Computed properties of B4N2AsP (Pm)

This crystal was derived from B2NP (Pmn21; itself made from BN by substitution) by replacing 50% of the P by As in an ordered pattern.

How was it computed?
Structure relaxed by r2SCAN in our DFT code. Relaxed separately: PBEsol (our DFT code).

Computing times, on virtual CPUs of a shared AMD EPYC server
Method | k-points | One run
r2SCAN (our DFT code) | 13×8×8 | 91 s on 1 CPU
r2SCAN (VASP) | 13×8×8 | not given
PBEsol (our DFT code) | 13×8×8 | 54 s on 1 CPU
rSCAN (VASP) | 13×8×8 | not given
HSE06 (our DFT code) | 12×8×8 | 57 s on 6 CPUs
HSEsol (our DFT code) | 12×8×8 | 83 s on 4 CPUs
RPA@r2SCAN (VASP) | n/a | not given
One run is the wall time to compute the 8-atom cell from scratch, at fixed geometry with those k-points, plus any analysis of its bands, orbitals and charges, which differs between methods. The RPA's time for a cell covers about twenty starts of its program, on the primitive cell and several k-meshes, which count as one run.

The formation energy's elemental references include orthorhombic P. The hardness isn't simulated, but is estimated as 0.151 times the shear modulus, by Teter's empirical rule. In tests on known covalent crystals, that was typically within 20% of the measured hardness, and at times 50% off. It leaves out the hardening of real samples by alloying, dopants and other defects.

Where are the atoms?
data_B4N2AsP
_symmetry_space_group_name_H-M 'Pm'
_symmetry_Int_Tables_number 6
_cell_length_a 4.818
_cell_length_b 2.932
_cell_length_c 5.146
_cell_angle_alpha 90
_cell_angle_beta 90.02
_cell_angle_gamma 90
loop_
_atom_site_label
_atom_site_fract_x
_atom_site_fract_y
_atom_site_fract_z
B1 0.9725 0.5 0.0672
B2 0.4706 0 0.9416
B3 0.0372 0 0.6361
B4 0.5184 0.5 0.3536
N1 0.6163 0.5 0.0651
N2 0.1188 0 0.9365
As1 0.6327 0 0.5777
P1 0.1335 0.5 0.4222

What does the calculation predict?
Method | Formation energy (eV/atom) | Volume per atom (Å³) | Bulk modulus (GPa) | Vickers hardness estimate (GPa)
r2SCAN | −0.166 | 9.09 | n/a | n/a
PBEsol | −0.202 | 8.96 | 215 | 26.3

It has no band gap in r2SCAN. The tight-binding model GFN1-xTB disagrees on the band gap, giving 1.52 eV. The machine-learned potential MACE-MPA-0 disagrees on the Vickers hardness estimate, giving 14.7 GPa.

What is known of its stability?
At 0 K, r2SCAN finds no imaginary vibration at the zone centre. The RPA's numerical error is about 5 meV per atom in a crystal with a clear gap and 15 in one without, or at times three times that, so it doesn't resolve smaller differences. In RPA@r2SCAN (VASP), at the r2SCAN geometry, this crystal's formation energy from the elements is −0.183 eV/atom.